Relaxed structures: C16H12N8O2

In C16H12N8O2, every O atom was replaced by Se or Te. Each began in the structure of C16H12N8O2, and the atoms and the lattice relaxed within its symmetry.

C16H12N8O2 (P-1), relaxed in HSE06+D3(BJ) (VASP):
{"group": "P-1", "cell": {"a": 5.315, "b": 7.613, "c": 9.303, "alpha": 93.1, "beta": 92.15, "gamma": 102.08}, "sites": [["C", "2i", 0.0217, 0.9071, 0.7653], ["C", "2i", 0.1686, 0.8287, 0.5375], ["C", "2i", 0.2013, 0.2218, 0.2662], ["C", "2i", 0.2101, 0.6932, 0.0698], ["C", "2i", 0.2132, 0.9314, 0.6668], ["C", "2i", 0.2258, 0.3249, 0.3969], ["C", "2i", 0.4548, 0.4694, 0.4316], ["C", "2i", 0.4918, 0.6104, 0.2029], ["H", "2i", 0.0174, 0.7064, 0.0387], ["H", "2i", 0.0486, 0.9888, 0.8658], ["H", "2i", 0.2163, 0.405, 0.6561], ["H", "2i", 0.3091, 0.8465, 0.4553], ["H", "2i", 0.3544, 0.2414, 0.1913], ["H", "2i", 0.3919, 0.0281, 0.6902], ["N", "2i", 0.0436, 0.2964, 0.4937], ["N", "2i", 0.3875, 0.3097, 0.9028], ["N", "2i", 0.406, 0.4611, 0.6851], ["N", "2i", 0.4256, 0.7442, 0.0118], ["O", "2i", 0.2368, 0.6076, 0.1931]]}

C16H12N8Se2 (P-1), relaxed in r2SCAN+D3(BJ) (our DFT code):
{"group": "P-1", "cell": {"a": 5.55, "b": 7.605, "c": 9.801, "alpha": 92.37, "beta": 92.65, "gamma": 104.74}, "sites": [["C", "2i", 0.0073, 0.9269, 0.7494], ["C", "2i", 0.1642, 0.8334, 0.5441], ["C", "2i", 0.2018, 0.9459, 0.6624], ["C", "2i", 0.2117, 0.2067, 0.282], ["C", "2i", 0.2313, 0.3186, 0.4014], ["C", "2i", 0.3168, 0.7432, 0.0341], ["C", "2i", 0.4586, 0.4656, 0.4347], ["C", "2i", 0.4854, 0.3981, 0.7863], ["H", "2i", 0.0273, 0.0155, 0.8408], ["H", "2i", 0.2042, 0.7958, 0.9616], ["H", "2i", 0.2143, 0.4091, 0.6432], ["H", "2i", 0.3077, 0.846, 0.4709], ["H", "2i", 0.3623, 0.2258, 0.2136], ["H", "2i", 0.3775, 0.0464, 0.6853], ["N", "2i", 0.0453, 0.2953, 0.4878], ["N", "2i", 0.3352, 0.3182, 0.8775], ["N", "2i", 0.3971, 0.4701, 0.6751], ["N", "2i", 0.4476, 0.2402, 0.9759], ["Se", "2i", 0.1801, 0.6129, 0.1825]]}

C16H12N8Te2 (P-1), relaxed in HSE06+D3(BJ) (VASP):
{"group": "P-1", "cell": {"a": 5.732, "b": 7.685, "c": 9.882, "alpha": 90.82, "beta": 92.15, "gamma": 106.47}, "sites": [["C", "2i", 0.0029, 0.0815, 0.2542], ["C", "2i", 0.1553, 0.8294, 0.5456], ["C", "2i", 0.1902, 0.9394, 0.6613], ["C", "2i", 0.2189, 0.2133, 0.286], ["C", "2i", 0.2368, 0.3219, 0.4026], ["C", "2i", 0.3624, 0.7623, 0.0216], ["C", "2i", 0.4618, 0.4682, 0.4356], ["C", "2i", 0.4744, 0.3915, 0.7844], ["H", "2i", 0.0149, 0.0034, 0.8361], ["H", "2i", 0.2154, 0.4041, 0.6415], ["H", "2i", 0.2813, 0.8232, 0.9414], ["H", "2i", 0.2987, 0.8431, 0.4745], ["H", "2i", 0.3633, 0.0393, 0.684], ["H", "2i", 0.369, 0.2338, 0.2195], ["N", "2i", 0.0512, 0.2976, 0.4859], ["N", "2i", 0.32, 0.3091, 0.8732], ["N", "2i", 0.3934, 0.4628, 0.6728], ["N", "2i", 0.4103, 0.2291, 0.9759], ["Te", "2i", 0.1702, 0.6196, 0.1765]]}
